Relaxed structures: GdScSi2

Films of GdScSi2 with (010) faces were cut to different thicknesses. Each has the bulk's composition, and bare surfaces. Indices refer to the conventional cell of the ordered crystal (Amm2). The in-plane lattice was held at the bulk's, and all atoms relaxed.

The (010) surface of GdScSi2 (Amm2), 6.3 Å film, spin-polarized, relaxed in PBE:
12
Lattice="3.7721 0 0 0 10.3364 0 0 0 17.1718" pbc="T T F"
Si 0 0.708 6.472
Gd 1.886 6.627 6.474
Si 1.886 9.584 6.504
Sc 0 3.678 6.741
Gd 1.886 1.48 8.586
Si 1.886 4.406 8.586
Si 0 6.014 8.586
Sc 0 8.923 8.586
Sc 0 3.678 10.431
Si 0 0.708 10.7
Gd 1.886 6.627 10.697
Si 1.886 9.584 10.668

The (010) surface of GdScSi2 (Amm2), 8.3 Å film, spin-polarized, relaxed in PBE:
16
Lattice="3.7721 0 0 0 10.3364 0 0 0 19.2577" pbc="T T F"
Gd 1.886 6.612 6.404
Si 0 0.69 6.518
Si 1.886 9.571 6.549
Sc 0 3.653 6.698
Si 0 6.001 8.491
Gd 1.886 1.49 8.631
Si 1.886 4.396 8.568
Sc 0 8.933 8.645
Sc 0 3.765 10.613
Gd 1.886 6.658 10.627
Si 1.886 9.564 10.689
Si 0 0.833 10.767
Sc 0 8.821 12.559
Si 1.886 4.403 12.709
Si 0 5.858 12.74
Gd 1.886 1.444 12.854
